K2Co2ZrO6 (C2/m)

The starting structure is that of K2B2ZrO6 (R-3m), with B replaced by Co.

VASP relaxed the atoms and the lattice in PBE+U, with PBE PAW potentials (O, K_sv, Co, Zr_sv), a 520 eV cutoff, Gaussian smearing of 0.05 eV, U = 3.32 eV on Co d and 4×4×2 k-points along the computed cell's own vectors. r2SCAN was run once at that geometry, with no U, from the same starting spins. The spins are collinear and spin–orbit coupling is left out, so no moment has an orbital part. An atom's moment is the part within a sphere round it, so the atoms' moments needn't add up to the cell's. In a test, such moments on V to Ni lay typically 0.2 to 0.4 μB from measured ordered moments. In a test, a search of spin orders like the one below ended with antiparallel spins for three in four known antiferromagnets, and with parallel ones for seven in eight ferromagnets.

Computing times, on virtual CPUs of a shared Intel Xeon server
Method | k-points | Work | Runs | Total CPU time
PBE+U (VASP) | 4×4×2 | 1 cell of 22 atoms, relaxed | 30 | 22 h
r2SCAN (VASP) | 4×4×2 | 1 cell of 22 atoms, fixed geometry | 1 | 66 min
A total includes any relaxation, mostly from another method's geometry, and further runs for band edges, spin states, other properties or references, whose cells and meshes can differ.

The relaxed crystal lies within 0.1 Å of the higher symmetry R-3m. In a test of crystals so near a higher symmetry, about one in twenty had stopped over 1 meV per atom short of its minimum. The PBE+U formation energy is against the pure elements, each relaxed by the same method but with no U on Co. It includes the fitted corrections of Wang et al. (2021) that the Materials Project uses: −0.687 eV for each O and −1.638 eV for each Co. In a test on known compounds, such values lay typically 0.05 eV per atom from measured enthalpies, and over 0.18 in one case of ten. It doesn't show whether the crystal is stable against other compounds.

The crystal is monoclinic (C2/m). Its 22-atom cell in fractional coordinates:
a, b, c = 5.953, 6.772, 10.281 Å; α, β, γ = 104.87°, 90°, 116.07°
O 0.1333 0.779 0.8824
O 0.1095 0.2189 0.8738
O 0.8542 0.221 0.6176
O 0.3667 0.221 0.6176
O 0.3905 0.7811 0.6262
O 0.6458 0.779 0.8824
O 0.6333 0.779 0.3824
O 0.6095 0.2189 0.3738
O 0.3542 0.221 0.1176
O 0.8667 0.221 0.1176
O 0.8905 0.7811 0.1262
O 0.1458 0.779 0.3824
K 0.6841 0.3681 0.8944
K 0.8159 0.6319 0.6056
K 0.1841 0.3681 0.3944
K 0.3159 0.6319 0.1056
Co 0.3853 0.7705 0.7956
Co 0.1147 0.2295 0.7044
Co 0.8853 0.7705 0.2956
Co 0.6147 0.2295 0.2044
Zr 0 0 0
Zr 0.5 0 0.5

Spin moments in μB, in the same order of atoms:
PBE+U: 0.25 0.25 0.25 0.25 0.25 0.25 −0.25 −0.25 −0.25 −0.25 −0.25 −0.25 0.00 0.00 0.00 0.00 2.90 2.90 −2.90 −2.90 0.00 0.00
r2SCAN: 0.28 0.28 0.28 0.28 0.28 0.28 −0.28 −0.28 −0.28 −0.28 −0.28 −0.28 0.00 0.00 0.00 0.00 2.85 2.85 −2.85 −2.85 0.00 0.00

Net spin moment of the 22-atom cell: PBE+U gives 0.00 μB, r2SCAN gives 0.00 μB
Formation energy: PBE+U gives −2.137 eV/atom
Volume: PBE+U gives 16.22 Å³ per atom

In PBE+U the state given has antiparallel spins that cancel, and a gap at the computed k-points. Its spins started with sizes of 4 μB on Co. The cell was doubled to hold this order. The crystal was first relaxed from a start with parallel spins, and two other patterns of signs were then tried at that geometry. The lower lay 36 meV per atom of Co below the first state, so it was relaxed in its turn and is the one given. The first had parallel spins, with a net moment of 16.00 μB for this cell. An order that wasn't tried may lie lower. The relaxation kept the symmetry of the atoms and their starting spins. Any distortions of under 0.02 Å were then averaged out. The crystal started in the space group R-3m and ended in C2/m. That change may belong to this one state at 0 K, and need not be seen in a sample.